Magnetic moments of MgGdGe2 (I41/amd)

The starting structure is that of MgNdSi2 (I41/amd), with Nd replaced by Gd, and Si replaced by Ge.

VASP relaxed the atoms and the lattice in PBE+U, with PBE PAW potentials (Mg, Ge_d, Gd), a 520 eV cutoff, Gaussian smearing of 0.1 eV, U = 6 eV on Gd f and 6×6×6 k-points along the computed cell's own vectors. The spins are collinear and spin–orbit coupling is left out, so no moment has an orbital part. An atom's moment is the part within a sphere round it, so the atoms' moments needn't add up to the cell's. In a test, a search of spin orders like the one below ended with antiparallel spins for three in four known antiferromagnets, and with parallel ones for seven in eight ferromagnets.

Computing times, on virtual CPUs of a shared Intel Xeon server
Method | k-points | Work | Runs | Total CPU time
PBE+U (VASP) | 6×6×6 | 1 cell of 16 atoms, relaxed | 15 | 41 h
A total includes any relaxation, mostly from another method's geometry, and further runs for band edges, spin states, other properties or references, whose cells and meshes can differ.

A machine-learned potential finds that the relaxed structure, once disturbed, distorts and gains about 20 meV per atom or more. The PBE+U formation energy is against the pure elements, each relaxed by the same method, and has no fitted corrections. In a test on known compounds, such values lay typically 0.05 eV per atom from measured enthalpies, and over 0.18 in one case of ten. It doesn't show whether the crystal is stable against other compounds.

The crystal is tetragonal (I41/amd). Its 16-atom cell in POSCAR format:
MgGdGe2
1.0
0 -4.2411 0
-4.2411 0 0
2.1206 -2.1206 -19.3922
Mg Ge Gd
4 8 4
Direct
0.7501 0.2499 0.4998
0.5001 0.9999 0.9998
0.9999 0.5001 0.0002
0.2499 0.7501 0.5002
0.7045 0.7955 0.591
0.8911 0.1089 0.2177
0.7955 0.7045 0.409
0.0455 0.9545 0.909
0.1089 0.8911 0.7823
0.9545 0.0455 0.091
0.6411 0.8589 0.7177
0.8589 0.6411 0.2823
0.3278 0.1722 0.3443
0.1722 0.3278 0.6557
0.5778 0.4222 0.8443
0.4222 0.5778 0.1557

Spin moments in μB, in the same order of atoms:
PBE+U: 0.00 0.00 0.00 0.00 0.03 0.00 −0.03 −0.03 0.00 0.03 0.00 0.00 6.94 −6.94 6.94 −6.94

Property | Method and value
Net spin moment of the 16-atom cell | PBE+U gives 0.00 μB
Formation energy | PBE+U gives −0.463 eV/atom
Volume | PBE+U gives 21.80 Å³ per atom

In PBE+U the state given has antiparallel spins that cancel, and no gap or one of under 0.1 eV. Its spins started with sizes of 7 μB on Gd. The crystal was first relaxed from a start with parallel spins, and two other patterns of signs were then tried at that geometry. The lower lay 9 meV per atom of Gd below the first state, so it was relaxed in its turn and is the one given. The first had parallel spins, with a net moment of 28.51 μB for this cell. So small a difference leaves the true order open. The relaxation kept the symmetry of the atoms and their starting spins. Any distortions of under 0.02 Å were then averaged out.